Relaxed structures: Cu2CrSiSe4

Biaxial strain was applied to Cu2CrSiSe4 in the (100) plane. Positive strain is tensile. The atoms and the rest of the lattice relaxed, so that the only stress is the imposed one.

Cu2CrSiSe4 (Pmn21), spin-polarized, relaxed in r2SCAN (VASP):
{"group": "Pmn2_1", "cell": {"a": 8.061, "b": 6.518, "c": 6.561}, "sites": [["Cr", "2a", 0, 0.3394, 0.9973], ["Cu", "4b", 0.2428, 0.8335, 0.9951], ["Se", "2a", 0, 0.3256, 0.3891], ["Se", "2a", 0, 0.6868, 0.8394], ["Se", "4b", 0.2328, 0.8218, 0.3629], ["Si", "2a", 0, 0.6624, 0.4879]]}

Cu2CrSiSe4 (Pmn21), +1.2% biaxial strain in the (100) plane, spin-polarized, relaxed in r2SCAN (VASP):
{"group": "Pmn2_1", "cell": {"a": 7.958, "b": 6.599, "c": 6.638}, "sites": [["Cr", "2a", 0, 0.3471, 0.0001], ["Cu", "4b", 0.2437, 0.8339, 0.9966], ["Se", "2a", 0, 0.3318, 0.3879], ["Se", "2a", 0, 0.6872, 0.8362], ["Se", "4b", 0.2348, 0.8251, 0.3625], ["Si", "2a", 0, 0.6652, 0.4872]]}

Cu2CrSiSe4 (Pmn21), +1.2% biaxial strain in the (100) plane, spin-polarized, relaxed in PBEsol (GPAW):
{"group": "Pmn2_1", "cell": {"a": 7.762, "b": 6.6, "c": 6.617}, "sites": [["Cr", "2a", 0, 0.3533, 0.003], ["Cu", "4b", 0.245, 0.8309, 0.9999], ["Se", "2a", 0, 0.3343, 0.3796], ["Se", "2a", 0, 0.6856, 0.8375], ["Se", "4b", 0.2433, 0.8312, 0.3622], ["Si", "2a", 0, 0.6684, 0.4853]]}

Cu2CrSiSe4 (Pmn21), +2.4% biaxial strain in the (100) plane, spin-polarized, relaxed in r2SCAN (VASP):
{"group": "Pmn2_1", "cell": {"a": 7.836, "b": 6.677, "c": 6.717}, "sites": [["Cr", "2a", 0, 0.3557, 0.0024], ["Cu", "4b", 0.2449, 0.8334, 0.9993], ["Se", "2a", 0, 0.3385, 0.3858], ["Se", "2a", 0, 0.6886, 0.8321], ["Se", "4b", 0.2376, 0.8291, 0.3622], ["Si", "2a", 0, 0.6685, 0.4863]]}

Cu2CrSiSe4 (Pmn21), +2.4% biaxial strain in the (100) plane, spin-polarized, relaxed in PBEsol (GPAW):
{"group": "Pmn2_1", "cell": {"a": 7.657, "b": 6.678, "c": 6.695}, "sites": [["Cr", "2a", 0, 0.3571, 0.0036], ["Cu", "4b", 0.2457, 0.8308, 0.0019], ["Se", "2a", 0, 0.34, 0.3779], ["Se", "2a", 0, 0.6844, 0.8351], ["Se", "4b", 0.2449, 0.8347, 0.3619], ["Si", "2a", 0, 0.6702, 0.4855]]}

Cu2CrSiSe4 (Pmn21), +3.6% biaxial strain in the (100) plane, spin-polarized, relaxed in r2SCAN (VASP):
{"group": "Pmn2_1", "cell": {"a": 7.732, "b": 6.755, "c": 6.795}, "sites": [["Cr", "2a", 0, 0.3606, 0.0038], ["Cu", "4b", 0.2455, 0.8331, 0.0008], ["Se", "2a", 0, 0.3444, 0.3844], ["Se", "2a", 0, 0.6881, 0.8292], ["Se", "4b", 0.2396, 0.8325, 0.3621], ["Si", "2a", 0, 0.6707, 0.4862]]}

Cu2CrSiSe4 (Pmn21), +3.6% biaxial strain in the (100) plane, spin-polarized, relaxed in PBEsol (GPAW):
{"group": "Pmn2_1", "cell": {"a": 7.556, "b": 6.757, "c": 6.774}, "sites": [["Cr", "2a", 0, 0.3602, 0.0038], ["Cu", "4b", 0.2465, 0.831, 0.0036], ["Se", "2a", 0, 0.3453, 0.3762], ["Se", "2a", 0, 0.6833, 0.833], ["Se", "4b", 0.2464, 0.8377, 0.3618], ["Si", "2a", 0, 0.6716, 0.4859]]}

Cu2CrSiSe4 (Pmn21), +3.6% biaxial strain in the (100) plane, other dimensions held, spin-polarized, relaxed in r2SCAN (VASP):
{"group": "Pmn2_1", "cell": {"a": 8.062, "b": 6.755, "c": 6.795}, "sites": [["Cr", "2a", 0, 0.3481, 0.9981], ["Cu", "4b", 0.2449, 0.8332, 0.9955], ["Se", "2a", 0, 0.3389, 0.3886], ["Se", "2a", 0, 0.686, 0.8352], ["Se", "4b", 0.2331, 0.8266, 0.364], ["Si", "2a", 0, 0.6673, 0.4888]]}

Cu2CrSiSe4 (Pmn21), +3.6% biaxial strain in the (100) plane, other dimensions held, spin-polarized, relaxed in PBEsol (GPAW):
{"group": "Pmn2_1", "cell": {"a": 7.871, "b": 6.757, "c": 6.774}, "sites": [["Cr", "2a", 0, 0.3506, 0.0011], ["Cu", "4b", 0.2463, 0.8302, 0.9984], ["Se", "2a", 0, 0.3408, 0.3799], ["Se", "2a", 0, 0.6829, 0.8385], ["Se", "4b", 0.2411, 0.8328, 0.3627], ["Si", "2a", 0, 0.6701, 0.4879]]}
